Relaxed structures: HfZr3N4

The Zr and Hf atoms of HfZr3N4 were arranged in different patterns on the sites that they share. All patterns used one cell of 16 atoms with 8 of these sites, and the atoms and the lattice relaxed.

HfZr3N4 (P-6m2), relaxed in PBE (VASP):
{"group": "P-6m2", "cell": {"a": 3.182, "c": 10.967}, "sites": [["Hf", "1f", "2/3", "1/3", 0.5], ["N", "2g", 0, 0, 0.1256], ["N", "2g", 0, 0, 0.3777], ["Zr", "1e", "2/3", "1/3", 0], ["Zr", "2h", "1/3", "2/3", 0.2508]]}

HfZr3N4 (P-3m1), P-3m1 order with 12% unlike pairs, relaxed in PBE (VASP):
{"group": "P-3m1", "cell": {"a": 3.182, "c": 21.936}, "sites": [["Hf", "2d", "1/3", "2/3", 0.4381], ["N", "1a", 0, 0, 0], ["N", "1b", 0, 0, 0.5], ["N", "2c", 0, 0, 0.1256], ["N", "2c", 0, 0, 0.2512], ["N", "2c", 0, 0, 0.3772], ["Zr", "2d", "1/3", "2/3", 0.1881], ["Zr", "2d", "1/3", "2/3", 0.6865], ["Zr", "2d", "1/3", "2/3", 0.9373]]}
